Crystal record: IrCo6Pt (P-6m2)

The starting structure is a calculated one from the Alexandria database (agm005805394).

The geometry is from PBEsol (VASP, 450 eV cutoff) under symmetry constraints. Single-point runs followed with the hybrid HSE06 (our DFT code).

Computing times, on virtual CPUs of a shared AMD EPYC server
Method | k-points | One run
PBEsol (VASP) | 8×8×9 | not given
r2SCAN+rVV10 (our DFT code) | 8×8×9 | 3 min on 2 CPUs
HSE06 (our DFT code) | 7×7×7 | 76 s on 12 CPUs
HISS (our DFT code) | 7×7×7 | 80 s on 12 CPUs
RPA@PBEsol (VASP) | n/a | not given
PBEsol+DMFT (w2dynamics) | 12×12×12 | not given
One run is the wall time to compute the 8-atom cell from scratch, at fixed geometry with those k-points, plus any analysis of its bands, orbitals and charges, which differs between methods. The RPA's time for a cell covers about twenty starts of its program, on the primitive cell and several k-meshes, which count as one run. DMFT's k-points and times are for primitive cells, which can have fewer atoms, and one run covers its bands and all the iterations of its loop.

The anisotropy is the energy with the spins across an axis, as a mean over such directions, less that with them along it. Here that axis is the crystal's main axis of symmetry. It is the spin-orbit part alone, with no dipolar or shape energy, for a perfectly ordered crystal at 0 K, from the magnetic force theorem on a finer k-mesh than the one listed (in the first method, 15×15×16). In tests on 17 metals, PBEsol gave the measured sign for 16, but came within a factor of two for only 10. HSE06 tends to make a metal's bands too wide and its moments too large, so a GGA is often nearer to measurement. Bulk IrCo6Pt was computed with parallel spins. At its relaxed geometry under PBEsol, the lower of two antiparallel starts ends about 30 meV per magnetic atom higher, and no other order was tried.

The crystal is hexagonal, P-6m2 (No. 187), with a = 5.104 Å, c = 4.075 Å. Its sites are Co 3j (0.1739, 0.3478, 0), 3k (0.0109, 0.5054, 1/2); Ir 1e (2/3, 1/3, 0); Pt 1b (0, 0, 1/2).

At 0 K, PBEsol in our DFT code finds no imaginary vibration at the zone centre. The RPA's numerical error is about 5 meV per atom in a crystal with a clear gap and 15 in one without (40 in a magnetic metal), or at times three times that, so it doesn't resolve smaller differences. Its formation energies count from magnetic elements whose own energies can be 0.1 to 0.2 eV per atom off. In RPA@PBEsol (VASP), at the PBEsol geometry and so with some strain energy, this crystal's formation energy from the elements is −0.050 eV/atom.

Property | PBEsol | HSE06
Formation energy (eV/atom) | −0.024 | n/a
Spin moment per atom (μB) | 1.32 | 1.69
Volume per atom (Å³) | 11.49 | n/a
Magnetocrystalline anisotropy (positive for an easy axis), in meV/atom | 0.487 | n/a

It has no band gap in PBEsol, and the states at the Fermi level are mainly Co d. It has none in HSE06 or HISS either. LDA in our DFT code disagrees on the magnetocrystalline anisotropy (positive for an easy axis), giving 0.139 meV/atom. r2SCAN+rVV10 in our DFT code disagrees on the magnetocrystalline anisotropy (positive for an easy axis), giving 0.249 meV/atom. Dynamical mean-field theory (PBEsol+DMFT in w2dynamics; U = 7.3 eV and J = 0.88 eV on Co d) describes the paramagnet at 600 K. Such results depend on U and J. The paramagnet is a Fermi liquid. It has a mass enhancement of 2.0 and unscreened d moments of up to 0.7 μB.